Tetragonal Ta3VCr8 from first principles

Ta3VCr8 was built from TaCr2 (Fd-3m) by replacing 25% of the Ta by Nb in an ordered pattern, then replacing Nb by V.

How was it computed?
r2SCAN: meta-GGA DFT (our DFT code), gave the structure
PBEsol: plane-wave DFT (our DFT code), relaxed for itself
PET-OMat-S: machine-learned potential, relaxed for itself

Computing times, on virtual CPUs of a shared AMD EPYC server
Method | k-points | One run
r2SCAN (our DFT code) | 7×7×5 | 83 s on 1 CPU
PBEsol (our DFT code) | 7×7×5 | 58 s on 1 CPU
r2SCAN (our DFT code, second run) | 7×7×5 | 71 s on 1 CPU
r2SCAN-L (VASP) | 7×7×5 | not given
PET-OMat-S | n/a | under 1 s on 1 CPU
One run is the wall time to compute the 12-atom cell from scratch, at fixed geometry with those k-points, plus any analysis of its bands, orbitals and charges, which differs between methods.

The properties listed below are for a state with no moment on Cr. The density of states is a broadened average over interpolated bands, and can be 20% or more from the value at the Fermi level itself.

Where are the atoms?
The crystal is tetragonal (P-4m2). Its primitive cell in POSCAR format:
Ta3VCr8
1.0
-3.4179 0 3.4179
-3.4179 0 -3.4179
0 -6.848 0
Cr V Ta
8 1 3
Direct
0 0.7487 0.8776
0.5 0.2516 0.3728
0.2487 0.5 0.6224
0.7516 0 0.1272
0.7513 0.5 0.6224
0.2484 0 0.1272
0 0.2513 0.8776
0.5 0.7484 0.3728
0 0.5 0.25
0.5 0 0.75
0 0 0.4959
0.5 0.5 0.0041

What does the calculation predict?
Property | Method and value
Formation energy (eV/atom) | r2SCAN gives 0.108, PBEsol gives −0.070, PET-OMat-S gives −0.078
Volume per atom (Å³) | r2SCAN gives 13.33, PBEsol gives 13.12, PET-OMat-S gives 13.55
Bulk modulus (GPa) | PBEsol gives 257, PET-OMat-S gives 236
Density of states within 0.4 eV of E_F (states/eV per atom) | r2SCAN gives 1.01, PBEsol gives 1.11
Shear modulus (GPa) | PBEsol gives 81, PET-OMat-S gives 67

It has no band gap in r2SCAN, and the states at the Fermi level are mainly Cr d.

What is known of its stability?
At 0 K, r2SCAN finds no imaginary vibration at the zone centre. In r2SCAN it is unstable against its elements.